Relaxed structures: Pd3Pb2Se2

One point defect at a time was put into Pd3Pb2Se2: Se vacancy; Pb interstitial. The perfect cell has 28 atoms. Its lattice was held, and the atoms relaxed.

Pd3Pb2Se2 (R-3m), relaxed in r2SCAN+rVV10:
{"group": "R-3m", "cell": {"a": 5.937, "c": 14.598}, "sites": [["Pb", "3a", 0, 0, 0], ["Pb", "3b", 0, 0, 0.5], ["Pd", "9d", 0, 0.5, 0.5], ["Se", "6c", 0, 0, 0.2879]]}

A neutral Se vacancy in Pd3Pb2Se2 (R-3m), 28-atom cell, relaxed in r2SCAN:
{"group": "R3m", "cell": {"a": 12.0, "c": 14.634}, "sites": [["Pb", "3a", 0, 0, 0.0012], ["Pb", "3a", 0, 0, 0.4875], ["Pb", "9b", 0.0094, 0.5047, 0.4987], ["Pb", "9b", 0.1768, 0.3537, 0.3337], ["Pd", "9b", 0.0855, 0.171, 0.1738], ["Pd", "9b", 0.1561, 0.078, 0.8359], ["Pd", "18c", 0.0036, 0.2533, 0.4966], ["Se", "3a", 0, 0, 0.2884], ["Se", "9b", 0.003, 0.5015, 0.715], ["Se", "9b", 0.0036, 0.5018, 0.2866]]}

A neutral Se vacancy in Pd3Pb2Se2 (R-3m), 28-atom cell, relaxed in PBEsol:
{"group": "R3m", "cell": {"a": 11.799, "c": 14.561}, "sites": [["Pb", "3a", 0, 0, 0.5105], ["Pb", "3a", 0, 0, 0.9989], ["Pb", "9b", 0.0201, 0.5101, 0.9994], ["Pb", "9b", 0.1705, 0.341, 0.8348], ["Pd", "9b", 0.0788, 0.1576, 0.1656], ["Pd", "9b", 0.1702, 0.0851, 0.8273], ["Pd", "18c", 0.0837, 0.4139, 0.1692], ["Se", "3a", 0, 0, 0.7104], ["Se", "9b", 0.1672, 0.3345, 0.0454], ["Se", "9b", 0.1678, 0.3356, 0.6199]]}

A neutral Se vacancy in Pd3Pb2Se2 (R-3m), 28-atom cell, relaxed in r2SCAN+rVV10:
{"group": "R3m", "cell": {"a": 11.873, "c": 14.598}, "sites": [["Pb", "3a", 0, 0, 0.5101], ["Pb", "3a", 0, 0, 0.9994], ["Pb", "9b", 0.0208, 0.5104, 0.9998], ["Pb", "9b", 0.1708, 0.3416, 0.8344], ["Pd", "9b", 0.0784, 0.1569, 0.1659], ["Pd", "9b", 0.1705, 0.0853, 0.8261], ["Pd", "18c", 0.0835, 0.4133, 0.1699], ["Se", "3a", 0, 0, 0.7094], ["Se", "9b", 0.1682, 0.3364, 0.0453], ["Se", "9b", 0.1683, 0.3367, 0.6198]]}

A neutral Pb interstitial in Pd3Pb2Se2 (R-3m), 28-atom cell, relaxed in r2SCAN:
29
Lattice="0 -6.9285 -4.878 -6.0002 3.4642 -4.878 6.0002 3.4642 -4.878" pbc="T T T"
Pb 3.007 -1.762 -12.124
Pd 0.041 -1.575 -12.149
Se -0.057 0.446 -10.688
Pb 0.095 6.794 -9.719
Pb -2.646 1.966 -9.567
Pd 0.036 -1.569 -9.219
Se 2.597 -1.55 -9.183
Se -2.631 -1.652 -9.082
Se 0.16 3.548 -8.978
Pd 4.279 -2.605 -7.599
Pd -4.32 -2.556 -7.485
Pb -5.879 0.027 -7.26
Pd -2.886 -0.015 -7.251
Pd 1.649 2.589 -7.292
Pd 3.073 0.005 -7.235
Pd -4.362 2.552 -7.231
Pd 4.571 2.551 -7.231
Pd -1.356 2.674 -7.2
Pb -2.831 5.068 -7.241
Pd -1.484 -2.771 -7.15
Pb 0.029 0.21 -7.136
Pb 1.36 -2.748 -6.757
Se -2.889 1.681 -5.479
Se 3.115 1.708 -5.449
Se -0.553 -4.044 -5.166
Pb -2.934 -1.755 -4.843
Pb 0.152 2.763 -4.849
Se 0.102 -0.27 -4.145
Pd 0.063 1.547 -2.363

A neutral Pb interstitial in Pd3Pb2Se2 (R-3m), 28-atom cell, relaxed in PBEsol:
29
Lattice="0 -6.812 -4.8536 -5.8993 3.406 -4.8536 5.8993 3.406 -4.8536" pbc="T T T"
Pb 2.972 -1.728 -12.074
Pd 0.054 -1.564 -12.047
Se -0.015 0.466 -10.583
Pb 0.092 6.656 -9.671
Pb -2.592 1.919 -9.518
Pd 0.033 -1.548 -9.191
Se -2.597 -1.599 -9.072
Se 2.588 -1.545 -9.141
Se 0.144 3.503 -8.961
Pd 4.259 -2.562 -7.549
Pd -4.266 -2.523 -7.49
Pd 1.607 2.566 -7.256
Pb -5.794 0.012 -7.24
Pd -2.859 -0.015 -7.209
Pd 3.019 0.006 -7.209
Pd -4.287 2.509 -7.182
Pd 4.485 2.508 -7.204
Pd -1.331 2.636 -7.15
Pb -2.795 4.991 -7.218
Pd -1.459 -2.684 -7.125
Pb 0.023 0.194 -7.106
Pb 1.348 -2.685 -6.71
Se -2.844 1.647 -5.422
Se 3.059 1.678 -5.411
Se -0.589 -3.974 -5.142
Pb -2.907 -1.711 -4.82
Pb 0.158 2.687 -4.812
Se 0.108 -0.287 -4.14
Pd 0.063 1.514 -2.332

A neutral Pb interstitial in Pd3Pb2Se2 (R-3m), 28-atom cell, relaxed in r2SCAN+rVV10:
29
Lattice="0 -6.8551 -4.8662 -5.9367 3.4276 -4.8662 5.9367 3.4276 -4.8662" pbc="T T T"
Pb 2.985 -1.74 -12.099
Pd 0.049 -1.564 -12.098
Se -0.042 0.462 -10.626
Pb 0.094 6.711 -9.698
Pb -2.617 1.938 -9.539
Pd 0.026 -1.565 -9.206
Se 2.581 -1.548 -9.175
Se -2.618 -1.625 -9.088
Se 0.152 3.52 -8.979
Pd 4.265 -2.581 -7.586
Pd -4.293 -2.533 -7.491
Pd 1.625 2.574 -7.276
Pb -5.823 0.026 -7.242
Pd -2.865 -0.018 -7.227
Pd 3.04 0.003 -7.218
Pd -4.316 2.526 -7.207
Pd 4.517 2.529 -7.216
Pd -1.341 2.651 -7.177
Pb -2.808 5.02 -7.227
Pd -1.471 -2.722 -7.128
Pb 0.026 0.201 -7.13
Pb 1.358 -2.709 -6.739
Se -2.859 1.661 -5.44
Se 3.081 1.691 -5.417
Se -0.543 -3.99 -5.141
Pb -2.915 -1.733 -4.829
Pb 0.156 2.709 -4.834
Se 0.102 -0.286 -4.159
Pd 0.065 1.532 -2.352
